Relaxed structures: PdNi2InSb

One point defect at a time was put into PdNi2InSb: Ni-on-Pd antisite; In-on-Pd antisite; In vacancy. The perfect cell has 30 atoms. Its lattice was held, and the atoms relaxed.

A neutral Ni-on-Pd antisite in PdNi2InSb (P3m1), 30-atom cell, relaxed in r2SCAN:
{"group": "P31m", "cell": {"a": 7.275, "c": 10.708}, "sites": [["In", "3c", 0, 0.6672, 0.4959], ["In", "3c", 0, 0.6783, 0.9992], ["Ni", "1a", 0, 0, 0.1303], ["Ni", "1a", 0, 0, 0.3634], ["Ni", "1a", 0, 0, 0.8735], ["Ni", "2b", "1/3", "2/3", 0.365], ["Ni", "2b", "1/3", "2/3", 0.8669], ["Ni", "3c", 0, 0.6668, 0.2482], ["Ni", "3c", 0, 0.6674, 0.7518], ["Pd", "1a", 0, 0, 0.6213], ["Pd", "2b", "1/3", "2/3", 0.1175], ["Pd", "2b", "1/3", "2/3", 0.6193], ["Sb", "3c", 0, 0.3312, 0.2611], ["Sb", "3c", 0, 0.334, 0.7684]]}

A neutral Ni-on-Pd antisite in PdNi2InSb (P3m1), 30-atom cell, relaxed in PBEsol:
{"group": "P31m", "cell": {"a": 7.246, "c": 10.62}, "sites": [["In", "3c", 0, 0.6672, 0.4959], ["In", "3c", 0, 0.6777, 0.9989], ["Ni", "1a", 0, 0, 0.1294], ["Ni", "1a", 0, 0, 0.3641], ["Ni", "1a", 0, 0, 0.8737], ["Ni", "2b", "1/3", "2/3", 0.3661], ["Ni", "2b", "1/3", "2/3", 0.8679], ["Ni", "3c", 0, 0.6671, 0.2479], ["Ni", "3c", 0, 0.6675, 0.7508], ["Pd", "1a", 0, 0, 0.622], ["Pd", "2b", "1/3", "2/3", 0.1186], ["Pd", "2b", "1/3", "2/3", 0.6202], ["Sb", "3c", 0, 0.3316, 0.2606], ["Sb", "3c", 0, 0.3341, 0.7675]]}

A neutral Ni-on-Pd antisite in PdNi2InSb (P3m1), 30-atom cell, relaxed in r2SCAN+rVV10:
{"group": "P31m", "cell": {"a": 7.248, "c": 10.652}, "sites": [["In", "3c", 0, 0.6672, 0.4958], ["In", "3c", 0, 0.6782, 0.9991], ["Ni", "1a", 0, 0, 0.13], ["Ni", "1a", 0, 0, 0.3637], ["Ni", "1a", 0, 0, 0.8737], ["Ni", "2b", "1/3", "2/3", 0.3654], ["Ni", "2b", "1/3", "2/3", 0.8673], ["Ni", "3c", 0, 0.6668, 0.248], ["Ni", "3c", 0, 0.6674, 0.7513], ["Pd", "1a", 0, 0, 0.6214], ["Pd", "2b", "1/3", "2/3", 0.1177], ["Pd", "2b", "1/3", "2/3", 0.6194], ["Sb", "3c", 0, 0.3312, 0.2611], ["Sb", "3c", 0, 0.334, 0.7686]]}

A neutral In-on-Pd antisite in PdNi2InSb (P3m1), 30-atom cell, relaxed in r2SCAN:
{"group": "P31m", "cell": {"a": 7.275, "c": 10.708}, "sites": [["In", "1a", 0, 0, 0.1059], ["In", "3c", 0, 0.6276, 0.9928], ["In", "3c", 0, 0.6697, 0.4973], ["Ni", "1a", 0, 0, 0.3615], ["Ni", "1a", 0, 0, 0.8673], ["Ni", "2b", "1/3", "2/3", 0.3709], ["Ni", "2b", "1/3", "2/3", 0.864], ["Ni", "3c", 0, 0.6647, 0.75], ["Ni", "3c", 0, 0.6832, 0.2416], ["Pd", "1a", 0, 0, 0.6195], ["Pd", "2b", "1/3", "2/3", 0.1256], ["Pd", "2b", "1/3", "2/3", 0.6193], ["Sb", "3c", 0, 0.3301, 0.7643], ["Sb", "3c", 0, 0.3469, 0.2828]]}

A neutral In-on-Pd antisite in PdNi2InSb (P3m1), 30-atom cell, relaxed in PBEsol:
{"group": "P31m", "cell": {"a": 7.246, "c": 10.62}, "sites": [["In", "1a", 0, 0, 0.1058], ["In", "3c", 0, 0.6284, 0.9929], ["In", "3c", 0, 0.6698, 0.4971], ["Ni", "1a", 0, 0, 0.3621], ["Ni", "1a", 0, 0, 0.867], ["Ni", "2b", "1/3", "2/3", 0.3718], ["Ni", "2b", "1/3", "2/3", 0.8648], ["Ni", "3c", 0, 0.6647, 0.7494], ["Ni", "3c", 0, 0.6832, 0.2417], ["Pd", "1a", 0, 0, 0.6199], ["Pd", "2b", "1/3", "2/3", 0.1264], ["Pd", "2b", "1/3", "2/3", 0.62], ["Sb", "3c", 0, 0.3302, 0.7632], ["Sb", "3c", 0, 0.3472, 0.2822]]}

A neutral In-on-Pd antisite in PdNi2InSb (P3m1), 30-atom cell, relaxed in r2SCAN+rVV10:
{"group": "P31m", "cell": {"a": 7.248, "c": 10.652}, "sites": [["In", "1a", 0, 0, 0.1063], ["In", "3c", 0, 0.6288, 0.9926], ["In", "3c", 0, 0.6697, 0.497], ["Ni", "1a", 0, 0, 0.3618], ["Ni", "1a", 0, 0, 0.8677], ["Ni", "2b", "1/3", "2/3", 0.3711], ["Ni", "2b", "1/3", "2/3", 0.8643], ["Ni", "3c", 0, 0.6649, 0.7495], ["Ni", "3c", 0, 0.6831, 0.2415], ["Pd", "1a", 0, 0, 0.6196], ["Pd", "2b", "1/3", "2/3", 0.1256], ["Pd", "2b", "1/3", "2/3", 0.6194], ["Sb", "3c", 0, 0.3303, 0.7644], ["Sb", "3c", 0, 0.3468, 0.2828]]}

A neutral In vacancy in PdNi2InSb (P3m1), 30-atom cell, relaxed in r2SCAN:
{"group": "P31m", "cell": {"a": 7.275, "c": 10.708}, "sites": [["In", "1a", 0, 0, 0.0009], ["In", "2b", "1/3", "2/3", 0.497], ["In", "2b", "1/3", "2/3", 0.9946], ["Ni", "1a", 0, 0, 0.2464], ["Ni", "1a", 0, 0, 0.7647], ["Ni", "2b", "1/3", "2/3", 0.2472], ["Ni", "2b", "1/3", "2/3", 0.7457], ["Ni", "3c", 0, 0.3377, 0.8643], ["Ni", "3c", 0, 0.3421, 0.3653], ["Pd", "3c", 0, 0.3263, 0.6179], ["Pd", "3c", 0, 0.3368, 0.1186], ["Sb", "3c", 0, 0.6685, 0.7559], ["Sb", "3c", 0, 0.673, 0.2854]]}

A neutral In vacancy in PdNi2InSb (P3m1), 30-atom cell, relaxed in PBEsol:
{"group": "P31m", "cell": {"a": 7.246, "c": 10.62}, "sites": [["In", "1a", 0, 0, 0.9994], ["In", "2b", "1/3", "2/3", 0.4969], ["In", "2b", "1/3", "2/3", 0.9949], ["Ni", "1a", 0, 0, 0.2472], ["Ni", "1a", 0, 0, 0.7597], ["Ni", "2b", "1/3", "2/3", 0.2466], ["Ni", "2b", "1/3", "2/3", 0.7463], ["Ni", "3c", 0, 0.3366, 0.8656], ["Ni", "3c", 0, 0.3413, 0.3667], ["Pd", "3c", 0, 0.3268, 0.6185], ["Pd", "3c", 0, 0.3357, 0.1199], ["Sb", "3c", 0, 0.6683, 0.7553], ["Sb", "3c", 0, 0.6723, 0.2831]]}

A neutral In vacancy in PdNi2InSb (P3m1), 30-atom cell, relaxed in r2SCAN+rVV10:
{"group": "P31m", "cell": {"a": 7.248, "c": 10.652}, "sites": [["In", "1a", 0, 0, 0.0007], ["In", "2b", "1/3", "2/3", 0.497], ["In", "2b", "1/3", "2/3", 0.9944], ["Ni", "1a", 0, 0, 0.2473], ["Ni", "1a", 0, 0, 0.7634], ["Ni", "2b", "1/3", "2/3", 0.2468], ["Ni", "2b", "1/3", "2/3", 0.745], ["Ni", "3c", 0, 0.3374, 0.8646], ["Ni", "3c", 0, 0.3411, 0.366], ["Pd", "3c", 0, 0.3239, 0.6174], ["Pd", "3c", 0, 0.3365, 0.119], ["Sb", "3c", 0, 0.6682, 0.7562], ["Sb", "3c", 0, 0.6726, 0.2854]]}
